Tetragonal K2TaVO6 from first principles

This crystal was modelled from K2TaNbO6 (P4/mmm; itself made from KTaO3 by substitution) by replacing Nb by V.

VASP relaxed the cell in PBEsol, with PBE PAW potentials (O, K_sv, V_sv, Ta_pv), a 520 eV cutoff, Gaussian smearing of 0.1 eV. A copy was also relaxed with the machine-learned potential PET-MAD-S 1.6.

Computing times, on virtual CPUs of a shared server
Method | k-points | One run
PBEsol (VASP) | 9×9×4 | 3.6 min on 1 CPU
PET-MAD-S 1.6 | n/a | under 1 s on 1 CPU
One run is the wall time to compute the 10-atom cell from scratch, at fixed geometry with those k-points, plus any analysis of its bands, orbitals and charges, which differs between methods.

A machine-learned potential finds that this structure, once disturbed, distorts and gains at least 61 meV per atom.

data_K2TaVO6
_symmetry_space_group_name_H-M 'P4/mmm'
_symmetry_Int_Tables_number 123
_cell_length_a 3.912
_cell_length_b 3.912
_cell_length_c 7.747
_cell_angle_alpha 90
_cell_angle_beta 90
_cell_angle_gamma 90
loop_
_atom_site_label
_atom_site_fract_x
_atom_site_fract_y
_atom_site_fract_z
O1 0 0.5 0
O2 0 0 0.2407
O3 0 0.5 0.5
K1 0.5 0.5 0.2379
V1 0 0 0
Ta1 0 0 0.5

Ta has 6 O at 1.96 to 2.01 Å; V has 6 O at 1.87 to 1.96 Å.

Property | Method and value
Band gap (eV) | PBEsol gives 0.07
Formation energy (eV/atom) | PBEsol gives −2.463
Volume per atom (Å³) | PBEsol gives 11.86, PET-MAD-S 1.6 gives 11.89
Bulk modulus (GPa) | PET-MAD-S 1.6 gives 187

At 0 K, PET-MAD-S 1.6 finds it unstable, with imaginary vibration at the zone centre (down to 533i cm⁻¹).